Relaxed structures: Li4HF3

In Li4HF3, every Li atom was replaced by Na or Ag. Each began in the structure of Li4HF3, and the atoms and the lattice relaxed within its symmetry.

Li4HF3 (Pm-3m), relaxed in AM05 (VASP):
{"group": "Pm-3m", "cell": {"a": 4.031}, "sites": [["F", "3d", 0, 0, 0.5], ["H", "1b", 0.5, 0.5, 0.5], ["Li", "1a", 0, 0, 0], ["Li", "3c", 0, 0.5, 0.5]]}

Na4HF3 (Pm-3m), relaxed in AM05 (VASP):
{"group": "Pm-3m", "cell": {"a": 4.703}, "sites": [["F", "3d", 0, 0, 0.5], ["H", "1b", 0.5, 0.5, 0.5], ["Na", "1a", 0, 0, 0], ["Na", "3c", 0, 0.5, 0.5]]}

Ag4HF3 (Pm-3m), unstable to distortion according to a learned potential, relaxed in AM05 (VASP):
{"group": "Pm-3m", "cell": {"a": 4.819}, "sites": [["Ag", "1a", 0, 0, 0], ["Ag", "3c", 0, 0.5, 0.5], ["F", "3d", 0, 0, 0.5], ["H", "1b", 0.5, 0.5, 0.5]]}
